Tetragonal TaZnAl from first principles

This crystal was built from TaAuAl (P4/nmm) by replacing Au by Zn.

We optimised the atoms and lattice with plane-wave r2SCAN in our DFT code, keeping the symmetry. For comparison we relaxed it with PBEsol (our DFT code).

Computing times, on virtual CPUs of a shared AMD EPYC server
Method | k-points | One run
r2SCAN (our DFT code) | 12×12×5 | 44 s on 1 CPU
PBEsol (our DFT code) | 12×12×5 | 39 s on 1 CPU
rMS-RPBEl (VASP) | 12×12×5 | not given
r2SCAN+SOC (our DFT code) | 12×12×5 | 99 s on 1 CPU
HSE06 (our DFT code) | 10×10×4 | 1.7 min on 4 CPUs
sX-LDA (VASP) | 10×10×4 | not given
One run is the wall time to compute the 6-atom cell from scratch, at fixed geometry with those k-points, plus any analysis of its bands, orbitals and charges, which differs between methods. sX-LDA (VASP) takes its exact exchange from every second k-point along each axis.

The plasma energy is the unscreened one, from the bands' slopes on the Fermi surface, which was sampled on a fine grid of its own, and not on the k-mesh. It is not the plasmon's energy, which is shifted by transitions between bands. Among metals that have been measured, Drude fits to optical data mostly come within 10% of such values for simple and noble metals. They are up to about 40% lower for transition metals and their compounds, and lower still for strongly correlated ones. The mean over directions is a root mean square, and can be far from the value in any one direction: here the values in the basal plane and along c differ by a factor of up to 1.6. Spin-orbit coupling can matter with Ta: in tests on metals with 5d elements, it lowered the plasma energy by 5% typically and 17% at most. The resistivity is only the part that phonons cause in a perfect, ordered crystal, by the Boltzmann equation with harmonic phonons and no thermal expansion. In tests, half of 74 compounds measured 1.1 to 2 times r2SCAN's value, or 1.2 to 2.1 times PBEsol's, in part from their defects. A quarter measured more, carbides often several times as much, and a few about a third less than was computed. Spin-orbit coupling is left out, and can matter with Ta: in tests with Ta, W, Re, Ir and Pt, leaving it out put the resistivity 4 to 36% low. The mean over directions is the inverse of the mean conductivity, and is near a polycrystal's value.

{"space_group": "P4/nmm (No. 129, origin choice 1)", "abc_angstrom": [3.423, 3.423, 8.393], "angles": [90, 90, 90], "sites": [["Al", "2c", 0, 0.5, 0.2608], ["Ta", "2c", 0.5, 0, 0.0792], ["Zn", "2c", 0.5, 0, 0.4166]]}

At 0 K, r2SCAN finds no imaginary vibration in a supercell of 192 atoms.

Property | Method and value
Formation energy (eV/atom) | r2SCAN gives −0.097, PBEsol gives −0.083
Volume per atom (Å³) | r2SCAN gives 16.39, PBEsol gives 16.18
Resistivity from phonons at 300 K (mean over directions), in μΩ cm | r2SCAN gives 21.2, PBEsol gives 22.0
Drude plasma energy (mean over directions), in eV | r2SCAN gives 5.21, PBEsol gives 5.08

It has no band gap in r2SCAN. It has none in HSE06 or sX-LDA either.